Relaxed structures: Pd5CuCd4

A uniaxial stress strained Pd5CuCd4 along [110]. Positive strain is tensile. The atoms and the rest of the lattice relaxed, so that the only stress is the imposed one.

Pd5CuCd4 (P4/mmm), relaxed in r2SCAN (VASP):
{"group": "P4/mmm", "cell": {"a": 3.05, "c": 17.504}, "sites": [["Cd", "2h", 0.5, 0.5, 0.1049], ["Cd", "2h", 0.5, 0.5, 0.3142], ["Cu", "1d", 0.5, 0.5, 0.5], ["Pd", "1a", 0, 0, 0], ["Pd", "2g", 0, 0, 0.2096], ["Pd", "2g", 0, 0, 0.4168]]}

Pd5CuCd4 (P4/mmm), relaxed in PBEsol (VASP):
{"group": "P4/mmm", "cell": {"a": 3.011, "c": 17.489}, "sites": [["Cd", "2h", 0.5, 0.5, 0.1047], ["Cd", "2h", 0.5, 0.5, 0.3139], ["Cu", "1d", 0.5, 0.5, 0.5], ["Pd", "1a", 0, 0, 0], ["Pd", "2g", 0, 0, 0.2093], ["Pd", "2g", 0, 0, 0.4167]]}

Pd5CuCd4 (P4/mmm), +1.5% uniaxial strain along [110], relaxed in r2SCAN (VASP):
{"group": "Cmmm", "cell": {"a": 4.322, "b": 4.377, "c": 17.292}, "sites": [["Cd", "4l", 0, 0.5, 0.1049], ["Cd", "4l", 0, 0.5, 0.3143], ["Cu", "2c", 0, 0.5, 0.5], ["Pd", "2a", 0, 0, 0], ["Pd", "4k", 0, 0, 0.2098], ["Pd", "4k", 0, 0, 0.4167]]}

Pd5CuCd4 (P4/mmm), +1.5% uniaxial strain along [110], relaxed in PBEsol (VASP):
{"group": "Cmmm", "cell": {"a": 4.271, "b": 4.321, "c": 17.254}, "sites": [["Cd", "4l", 0, 0.5, 0.1048], ["Cd", "4l", 0, 0.5, 0.314], ["Cu", "2c", 0, 0.5, 0.5], ["Pd", "2a", 0, 0, 0], ["Pd", "4k", 0, 0, 0.2095], ["Pd", "4k", 0, 0, 0.4166]]}

Pd5CuCd4 (P4/mmm), +3% uniaxial strain along [110], relaxed in r2SCAN (VASP):
{"group": "Cmmm", "cell": {"a": 4.332, "b": 4.442, "c": 17.086}, "sites": [["Cd", "4l", 0, 0.5, 0.105], ["Cd", "4l", 0, 0.5, 0.3143], ["Cu", "2c", 0, 0.5, 0.5], ["Pd", "2a", 0, 0, 0], ["Pd", "4k", 0, 0, 0.2099], ["Pd", "4k", 0, 0, 0.4165]]}

Pd5CuCd4 (P4/mmm), +3% uniaxial strain along [110], relaxed in PBEsol (VASP):
{"group": "Cmmm", "cell": {"a": 4.283, "b": 4.385, "c": 17.03}, "sites": [["Cd", "4l", 0, 0.5, 0.1049], ["Cd", "4l", 0, 0.5, 0.314], ["Cu", "2c", 0, 0.5, 0.5], ["Pd", "2a", 0, 0, 0], ["Pd", "4k", 0, 0, 0.2097], ["Pd", "4k", 0, 0, 0.4164]]}

Pd5CuCd4 (P4/mmm), +4.5% uniaxial strain along [110], relaxed in r2SCAN (VASP):
{"group": "Cmmm", "cell": {"a": 4.392, "b": 4.507, "c": 16.628}, "sites": [["Cd", "4l", 0, 0.5, 0.1047], ["Cd", "4l", 0, 0.5, 0.3138], ["Cu", "2c", 0, 0.5, 0.5], ["Pd", "2a", 0, 0, 0], ["Pd", "4k", 0, 0, 0.2097], ["Pd", "4k", 0, 0, 0.4156]]}

Pd5CuCd4 (P4/mmm), +4.5% uniaxial strain along [110], relaxed in PBEsol (VASP):
{"group": "Cmmm", "cell": {"a": 4.307, "b": 4.449, "c": 16.758}, "sites": [["Cd", "4l", 0, 0.5, 0.1048], ["Cd", "4l", 0, 0.5, 0.3139], ["Cu", "2c", 0, 0.5, 0.5], ["Pd", "2a", 0, 0, 0], ["Pd", "4k", 0, 0, 0.2097], ["Pd", "4k", 0, 0, 0.416]]}

Pd5CuCd4 (P4/mmm), +4.5% uniaxial strain along [110], other dimensions held, relaxed in r2SCAN (VASP):
{"group": "Cmmm", "cell": {"a": 4.313, "b": 4.507, "c": 17.505}, "sites": [["Cd", "4l", 0, 0.5, 0.1051], ["Cd", "4l", 0, 0.5, 0.3149], ["Cu", "2c", 0, 0.5, 0.5], ["Pd", "2a", 0, 0, 0], ["Pd", "4k", 0, 0, 0.2102], ["Pd", "4k", 0, 0, 0.4171]]}

Pd5CuCd4 (P4/mmm), +4.5% uniaxial strain along [110], other dimensions held, relaxed in PBEsol (VASP):
{"group": "Cmmm", "cell": {"a": 4.257, "b": 4.449, "c": 17.489}, "sites": [["Cd", "4l", 0, 0.5, 0.105], ["Cd", "4l", 0, 0.5, 0.3145], ["Cu", "2c", 0, 0.5, 0.5], ["Pd", "2a", 0, 0, 0], ["Pd", "4k", 0, 0, 0.2099], ["Pd", "4k", 0, 0, 0.4171]]}
